Relaxed structures: Sc5Ag4Al

In Sc5Ag4Al, every Al atom was replaced by Si, Cd, Sn or Tl. Each began in the structure of Sc5Ag4Al, and the atoms and the lattice relaxed within its symmetry.

Sc5Ag4Al (P4/mmm), relaxed in r2SCAN+SOC (our DFT code):
{"group": "P4/mmm", "cell": {"a": 3.407, "c": 17.078}, "sites": [["Ag", "2h", 0.5, 0.5, 0.0987], ["Ag", "2h", 0.5, 0.5, 0.303], ["Al", "1d", 0.5, 0.5, 0.5], ["Sc", "1a", 0, 0, 0], ["Sc", "2g", 0, 0, 0.2], ["Sc", "2g", 0, 0, 0.3999]]}

Sc5Ag4Al (P4/mmm), relaxed in OFR2 (VASP):
{"group": "P4/mmm", "cell": {"a": 3.384, "c": 16.972}, "sites": [["Ag", "2h", 0.5, 0.5, 0.0987], ["Ag", "2h", 0.5, 0.5, 0.3022], ["Al", "1d", 0.5, 0.5, 0.5], ["Sc", "1a", 0, 0, 0], ["Sc", "2g", 0, 0, 0.1998], ["Sc", "2g", 0, 0, 0.3996]]}

Sc5Ag4Si (P4/mmm), relaxed in PBEsol (our DFT code):
{"group": "P4/mmm", "cell": {"a": 3.37, "c": 16.692}, "sites": [["Ag", "2h", 0.5, 0.5, 0.1005], ["Ag", "2h", 0.5, 0.5, 0.3051], ["Sc", "1a", 0, 0, 0], ["Sc", "2g", 0, 0, 0.2032], ["Sc", "2g", 0, 0, 0.4072], ["Si", "1d", 0.5, 0.5, 0.5]]}

Sc5Ag4Si (P4/mmm), relaxed in LDA (VASP):
{"group": "P4/mmm", "cell": {"a": 3.332, "c": 16.509}, "sites": [["Ag", "2h", 0.5, 0.5, 0.1003], ["Ag", "2h", 0.5, 0.5, 0.3048], ["Sc", "1a", 0, 0, 0], ["Sc", "2g", 0, 0, 0.2029], ["Sc", "2g", 0, 0, 0.4067], ["Si", "1d", 0.5, 0.5, 0.5]]}

Sc5Ag4Si (P4/mmm), relaxed in r2SCAN+SOC (our DFT code):
{"group": "P4/mmm", "cell": {"a": 3.408, "c": 16.807}, "sites": [["Ag", "2h", 0.5, 0.5, 0.1004], ["Ag", "2h", 0.5, 0.5, 0.3052], ["Sc", "1a", 0, 0, 0], ["Sc", "2g", 0, 0, 0.2035], ["Sc", "2g", 0, 0, 0.4074], ["Si", "1d", 0.5, 0.5, 0.5]]}

Sc5Ag4Si (P4/mmm), relaxed in OFR2 (VASP):
{"group": "P4/mmm", "cell": {"a": 3.384, "c": 16.729}, "sites": [["Ag", "2h", 0.5, 0.5, 0.1003], ["Ag", "2h", 0.5, 0.5, 0.3042], ["Sc", "1a", 0, 0, 0], ["Sc", "2g", 0, 0, 0.203], ["Sc", "2g", 0, 0, 0.4067], ["Si", "1d", 0.5, 0.5, 0.5]]}

Sc5Ag4Si (P4/mmm), relaxed in HSE06 (our DFT code):
{"group": "P4/mmm", "cell": {"a": 3.421, "c": 16.884}, "sites": [["Ag", "2h", 0.5, 0.5, 0.1005], ["Ag", "2h", 0.5, 0.5, 0.3062], ["Sc", "1a", 0, 0, 0], ["Sc", "2g", 0, 0, 0.2045], ["Sc", "2g", 0, 0, 0.4078], ["Si", "1d", 0.5, 0.5, 0.5]]}

Sc5Ag4Cd (P4/mmm), relaxed in LDA (VASP):
{"group": "P4/mmm", "cell": {"a": 3.362, "c": 16.833}, "sites": [["Ag", "2h", 0.5, 0.5, 0.0979], ["Ag", "2h", 0.5, 0.5, 0.2962], ["Cd", "1d", 0.5, 0.5, 0.5], ["Sc", "1a", 0, 0, 0], ["Sc", "2g", 0, 0, 0.1964], ["Sc", "2g", 0, 0, 0.3922]]}

Sc5Ag4Cd (P4/mmm), relaxed in r2SCAN+SOC (our DFT code):
{"group": "P4/mmm", "cell": {"a": 3.433, "c": 17.223}, "sites": [["Ag", "2h", 0.5, 0.5, 0.0977], ["Ag", "2h", 0.5, 0.5, 0.2961], ["Cd", "1d", 0.5, 0.5, 0.5], ["Sc", "1a", 0, 0, 0], ["Sc", "2g", 0, 0, 0.1964], ["Sc", "2g", 0, 0, 0.3918]]}

Sc5Ag4Cd (P4/mmm), relaxed in OFR2 (VASP):
{"group": "P4/mmm", "cell": {"a": 3.409, "c": 17.093}, "sites": [["Ag", "2h", 0.5, 0.5, 0.0978], ["Ag", "2h", 0.5, 0.5, 0.2961], ["Cd", "1d", 0.5, 0.5, 0.5], ["Sc", "1a", 0, 0, 0], ["Sc", "2g", 0, 0, 0.1965], ["Sc", "2g", 0, 0, 0.392]]}

Sc5Ag4Cd (P4/mmm), relaxed in HSE06 (our DFT code):
{"group": "P4/mmm", "cell": {"a": 3.445, "c": 17.378}, "sites": [["Ag", "2h", 0.5, 0.5, 0.0972], ["Ag", "2h", 0.5, 0.5, 0.2959], ["Cd", "1d", 0.5, 0.5, 0.5], ["Sc", "1a", 0, 0, 0], ["Sc", "2g", 0, 0, 0.1966], ["Sc", "2g", 0, 0, 0.3907]]}

Sc5Ag4Sn (P4/mmm), relaxed in LDA (VASP):
{"group": "P4/mmm", "cell": {"a": 3.361, "c": 17.0}, "sites": [["Ag", "2h", 0.5, 0.5, 0.0964], ["Ag", "2h", 0.5, 0.5, 0.2898], ["Sc", "1a", 0, 0, 0], ["Sc", "2g", 0, 0, 0.1943], ["Sc", "2g", 0, 0, 0.3889], ["Sn", "1d", 0.5, 0.5, 0.5]]}

Sc5Ag4Sn (P4/mmm), relaxed in r2SCAN+SOC (our DFT code):
{"group": "P4/mmm", "cell": {"a": 3.443, "c": 17.252}, "sites": [["Ag", "2h", 0.5, 0.5, 0.0967], ["Ag", "2h", 0.5, 0.5, 0.2909], ["Sc", "1a", 0, 0, 0], ["Sc", "2g", 0, 0, 0.1954], ["Sc", "2g", 0, 0, 0.3899], ["Sn", "1d", 0.5, 0.5, 0.5]]}

Sc5Ag4Sn (P4/mmm), relaxed in OFR2 (VASP):
{"group": "P4/mmm", "cell": {"a": 3.416, "c": 17.179}, "sites": [["Ag", "2h", 0.5, 0.5, 0.0967], ["Ag", "2h", 0.5, 0.5, 0.2905], ["Sc", "1a", 0, 0, 0], ["Sc", "2g", 0, 0, 0.1951], ["Sc", "2g", 0, 0, 0.3898], ["Sn", "1d", 0.5, 0.5, 0.5]]}

Sc5Ag4Sn (P4/mmm), relaxed in HSE06 (our DFT code):
{"group": "P4/mmm", "cell": {"a": 3.463, "c": 17.27}, "sites": [["Ag", "2h", 0.5, 0.5, 0.097], ["Ag", "2h", 0.5, 0.5, 0.2927], ["Sc", "1a", 0, 0, 0], ["Sc", "2g", 0, 0, 0.1967], ["Sc", "2g", 0, 0, 0.3908], ["Sn", "1d", 0.5, 0.5, 0.5]]}

Sc5Ag4Tl (P4/mmm), relaxed in LDA (VASP):
{"group": "P4/mmm", "cell": {"a": 3.366, "c": 16.99}, "sites": [["Ag", "2h", 0.5, 0.5, 0.0967], ["Ag", "2h", 0.5, 0.5, 0.2913], ["Sc", "1a", 0, 0, 0], ["Sc", "2g", 0, 0, 0.1945], ["Sc", "2g", 0, 0, 0.3884], ["Tl", "1d", 0.5, 0.5, 0.5]]}

Sc5Ag4Tl (P4/mmm), relaxed in r2SCAN+SOC (our DFT code):
{"group": "P4/mmm", "cell": {"a": 3.442, "c": 17.29}, "sites": [["Ag", "2h", 0.5, 0.5, 0.097], ["Ag", "2h", 0.5, 0.5, 0.2922], ["Sc", "1a", 0, 0, 0], ["Sc", "2g", 0, 0, 0.1955], ["Sc", "2g", 0, 0, 0.3897], ["Tl", "1d", 0.5, 0.5, 0.5]]}

Sc5Ag4Tl (P4/mmm), relaxed in OFR2 (VASP):
{"group": "P4/mmm", "cell": {"a": 3.416, "c": 17.222}, "sites": [["Ag", "2h", 0.5, 0.5, 0.0968], ["Ag", "2h", 0.5, 0.5, 0.2917], ["Sc", "1a", 0, 0, 0], ["Sc", "2g", 0, 0, 0.195], ["Sc", "2g", 0, 0, 0.3889], ["Tl", "1d", 0.5, 0.5, 0.5]]}

Sc5Ag4Tl (P4/mmm), relaxed in HSE06 (our DFT code):
{"group": "P4/mmm", "cell": {"a": 3.459, "c": 17.386}, "sites": [["Ag", "2h", 0.5, 0.5, 0.0968], ["Ag", "2h", 0.5, 0.5, 0.2928], ["Sc", "1a", 0, 0, 0], ["Sc", "2g", 0, 0, 0.1961], ["Sc", "2g", 0, 0, 0.3893], ["Tl", "1d", 0.5, 0.5, 0.5]]}

Sc5Ag4Sn (P4/mmm), held on the lattice of Sc5Ag4Al, relaxed in r2SCAN (our DFT code):
{"group": "P4/mmm", "cell": {"a": 3.408, "c": 17.083}, "sites": [["Ag", "2h", 0.5, 0.5, 0.0967], ["Ag", "2h", 0.5, 0.5, 0.2913], ["Sc", "1a", 0, 0, 0], ["Sc", "2g", 0, 0, 0.1954], ["Sc", "2g", 0, 0, 0.3901], ["Sn", "1d", 0.5, 0.5, 0.5]]}

Sc5Ag4Sn (P4/mmm), held on the lattice of Sc5Ag4Al, relaxed in PBEsol (our DFT code):
{"group": "P4/mmm", "cell": {"a": 3.377, "c": 16.918}, "sites": [["Ag", "2h", 0.5, 0.5, 0.0967], ["Ag", "2h", 0.5, 0.5, 0.2912], ["Sc", "1a", 0, 0, 0], ["Sc", "2g", 0, 0, 0.1952], ["Sc", "2g", 0, 0, 0.3902], ["Sn", "1d", 0.5, 0.5, 0.5]]}

Sc5Ag4Sn (P4/mmm), held on the lattice of Sc5Ag4Al, relaxed in LDA (VASP):
{"group": "P4/mmm", "cell": {"a": 3.336, "c": 16.738}, "sites": [["Ag", "2h", 0.5, 0.5, 0.0964], ["Ag", "2h", 0.5, 0.5, 0.2905], ["Sc", "1a", 0, 0, 0], ["Sc", "2g", 0, 0, 0.1946], ["Sc", "2g", 0, 0, 0.3893], ["Sn", "1d", 0.5, 0.5, 0.5]]}

Sc5Ag4Sn (P4/mmm), held on the lattice of Sc5Ag4Al, relaxed in r2SCAN+SOC (our DFT code):
{"group": "P4/mmm", "cell": {"a": 3.407, "c": 17.077}, "sites": [["Ag", "2h", 0.5, 0.5, 0.0967], ["Ag", "2h", 0.5, 0.5, 0.2913], ["Sc", "1a", 0, 0, 0], ["Sc", "2g", 0, 0, 0.1954], ["Sc", "2g", 0, 0, 0.3901], ["Sn", "1d", 0.5, 0.5, 0.5]]}

Sc5Ag4Sn (P4/mmm), held on the lattice of Sc5Ag4Al, relaxed in OFR2 (VASP):
{"group": "P4/mmm", "cell": {"a": 3.384, "c": 16.973}, "sites": [["Ag", "2h", 0.5, 0.5, 0.0968], ["Ag", "2h", 0.5, 0.5, 0.2909], ["Sc", "1a", 0, 0, 0], ["Sc", "2g", 0, 0, 0.1953], ["Sc", "2g", 0, 0, 0.3901], ["Sn", "1d", 0.5, 0.5, 0.5]]}

Sc5Ag4Sn (P4/mmm), held on the lattice of Sc5Ag4Al, relaxed in HSE06 (our DFT code):
{"group": "P4/mmm", "cell": {"a": 3.417, "c": 17.206}, "sites": [["Ag", "2h", 0.5, 0.5, 0.0969], ["Ag", "2h", 0.5, 0.5, 0.2925], ["Sc", "1a", 0, 0, 0], ["Sc", "2g", 0, 0, 0.1965], ["Sc", "2g", 0, 0, 0.3906], ["Sn", "1d", 0.5, 0.5, 0.5]]}
